Computed properties of ZrTiV2Si8 (C222)

This crystal was built from TiVSi4 (F222; itself made from TiSi2 by substitution) by replacing 50% of the Ti by Zr in an ordered pattern.

VASP relaxed the cell in r2SCAN, with PBE PAW potentials (Si, Ti_sv, V_sv, Zr_sv), a 500 eV cutoff, Gaussian smearing of 0.1 eV. A copy was also relaxed with PBEsol (Quantum ESPRESSO), the machine-learned potential PET-OMAD-S and AM05 (VASP).

Computing times, on virtual CPUs of a shared server
Method | k-points | One run
r2SCAN (VASP) | 7×6×6 | not given
r2SCAN (GPAW) | 7×6×6 | 5 min on 8 CPUs
PBEsol (Quantum ESPRESSO) | 7×6×6 | not given
AM05 (VASP) | 7×6×6 | not given
SCAN (VASP) | 7×6×6 | not given
PET-OMAD-S | n/a | under 1 s on 1 CPU
One run is the wall time to compute the 12-atom cell from scratch, at fixed geometry with those k-points, plus any analysis of its bands, orbitals and charges, which differs between methods.

The density of states is a broadened average over interpolated bands, and can be 20% or more from the value at the Fermi level itself.

data_ZrTiV2Si8
_symmetry_space_group_name_H-M 'C222'
_symmetry_Int_Tables_number 21
_cell_length_a 8.232
_cell_length_b 8.525
_cell_length_c 4.757
_cell_angle_alpha 90
_cell_angle_beta 90
_cell_angle_gamma 90
loop_
_atom_site_label
_atom_site_fract_x
_atom_site_fract_y
_atom_site_fract_z
Si1 0.3453 0 0.5
Si2 0.1652 0 0
Si3 0.0914 0.255 0.2417
Zr1 0 0 0.5
Ti1 0 0.5 0
V1 0.25 0.25 0.7477

Formation energy (eV/atom): r2SCAN gives −0.424, PBEsol gives −0.574, PET-OMAD-S gives −0.571, AM05 gives −0.621
Volume per atom (Å³): r2SCAN gives 13.91, PBEsol gives 13.72, PET-OMAD-S gives 13.76, AM05 gives 13.64
Bulk modulus (GPa): PET-OMAD-S gives 148
Density of states within 0.4 eV of E_F (states/eV per atom): r2SCAN gives 0.32, PBEsol gives 0.34, AM05 gives 0.34

It has no band gap in r2SCAN, and the states at the Fermi level are mainly V d.

At 0 K, PET-OMAD-S finds no imaginary vibration in a supercell of 24 atoms. Its r2SCAN energy of mixing from TiVSi4 and ZrVSi4 in the F222 structure is +5 meV/atom.